Crystal record: NaLaZnCd3P4 (Pm)

This crystal was built from NaLaCd4P4 (P2/m; itself made from CaCd2As2 by substitution) by replacing 25% of the Cd by Zn in an ordered pattern.

Method
PBEsol: plane-wave DFT (VASP), gave the structure
HSE06@PBE: hybrid DFT (GPAW), at the PBEsol geometry
PET-MAD-S 1.6: machine-learned potential, relaxed for itself

Computing times, on virtual CPUs of a shared server
Method | k-points | One run
PBEsol (VASP) | 4×6×3 | not given
HSE06@PBE (GPAW) | 2×3×2 | 2.3 min on 2 CPUs
PET-MAD-S 1.6 | n/a | under 1 s on 1 CPU
One run is the wall time to compute the 10-atom cell from scratch, at fixed geometry with those k-points, plus any analysis of its bands, orbitals and charges, which differs between methods.

The formation energy's elemental references include orthorhombic P.

Structure
The crystal is monoclinic, Pm (No. 6), with a = 7.008 Å, b = 4.206 Å, c = 7.325 Å, β = 90.4°. Its sites are Na 1a (0.003, 0, 0.998); P 1a (0.752, 0, 0.665), 1b (0.262, 1/2, 0.816), 1b (0.755, 1/2, 0.171), 1a (0.246, 0, 0.350); Zn 1a (0.361, 0, 0.669); Cd 1b (0.641, 1/2, 0.838), 1b (0.354, 1/2, 0.160), 1a (0.631, 0, 0.332); La 1b (0.995, 1/2, 0.501). La has 6 P at 2.94 to 2.96 Å.

Properties
Band gap (eV): PBEsol gives 0.70, HSE06@PBE gives 1.34
Formation energy (eV/atom): PBEsol gives −0.500, PET-MAD-S 1.6 gives −0.651
Volume per atom (Å³): PBEsol gives 21.59, PET-MAD-S 1.6 gives 22.33
Bulk modulus (GPa): PET-MAD-S 1.6 gives 59
Harmonic-mean hole mass (m_e): PBEsol gives 0.24

In PBEsol the gap is direct; the valence edge is mainly P p.

Stability
At 0 K, PET-MAD-S 1.6 finds no imaginary vibration in a supercell of 20 atoms. Its PBEsol energy of mixing from NaLaCd4P4 and NaLaZn4P4 in the P2/m structure is +14 meV/atom.